Crystal record: Zr3Ni3Al2Ga (Amm2)

This crystal was modelled from ZrPtGa (P-62m) by replacing 66.7% of the Ga by Al in an ordered pattern, then replacing Pt by Ni.

VASP relaxed the cell in PBEsol, with PBE PAW potentials (Al, Ni, Ga_d, Zr_sv), a 450 eV cutoff, Gaussian smearing of 0.1 eV. A copy was also relaxed with the machine-learned potential MACE-MPA-0.

Computing times, on virtual CPUs of a shared Intel Xeon server
Method | k-points | One run
PBEsol (VASP) | 5×5×9 | not given
MACE-MPA-0 | n/a | under 1 s on 1 CPU
PBEsol+DMFT (w2dynamics) | 10×6×6 | 11 min on 8 CPUs
One run is the wall time to compute the 9-atom cell from scratch, at fixed geometry with those k-points, plus any analysis of its bands, orbitals and charges, which differs between methods. DMFT's k-points and times are for primitive cells, which can have fewer atoms, and one run covers its bands and all the iterations of its loop.

The properties listed below are for a state with no moment on Ni. Optical values are for the mean permittivity over polarisations, from direct transitions, broadened by 0.1 eV or more, and lack excitons, local fields and phonons. They have a k-mesh of their own (8×8×12), which can leave them a few per cent off. Free electrons have Gaussian fillings of 0.2 eV here, and an assumed damping of 0.1 eV. In tests on known metals, the reflectance of orange or red light was typically 5 points off, but up to 30 in coloured ones such as copper and gold. In tests on known crystals, the index and extinction at 193 nm were typically 0.1 off, and at times 0.6. The density of states is a broadened average over interpolated bands, and can be 20% or more from the value at the Fermi level itself.

Property | PBEsol | MACE-MPA-0
Formation energy (eV/atom) | −0.679 | −0.652
Volume per atom (Å³) | 15.46 | 15.95
Reflectance at 589 nm (%) | 59.0 | n/a
Refractive index at 589 nm | 3.69 | n/a
Extinction coefficient at 193 nm | 2.04 | n/a
Bulk modulus (GPa) | n/a | 135
Density of states at E_F (states/eV per atom) | 0.51 | n/a

It has no band gap in PBEsol, and the states at the Fermi level are mainly Zr d and Ni d. Dynamical mean-field theory (PBEsol+DMFT in w2dynamics; U = 8.5 eV and J = 0.93 eV on Ni d) describes the paramagnet at 600 K. Such results depend on U and J. The paramagnet is a Fermi liquid. It has a mass enhancement of 1.1 and no large unscreened d moment.

At 0 K, MACE-MPA-0 finds no imaginary vibration in a supercell of 72 atoms.

The crystal is orthorhombic (Amm2). Its primitive cell in POSCAR format:
Zr3Ni3Al2Ga
1.0
6.7646 0.0233 0
-3.3621 5.87 0
0 0 3.4979
Al Ga Zr Ni
2 1 3 3
Direct
0.7495 0.9972 0.5
0.9972 0.7495 0.5
0.2544 0.2544 0.5
0.4076 0.0004 0
0.5877 0.5877 0
0.0004 0.4076 0
0.9998 0.9998 0
0.3336 0.6699 0.5
0.6699 0.3336 0.5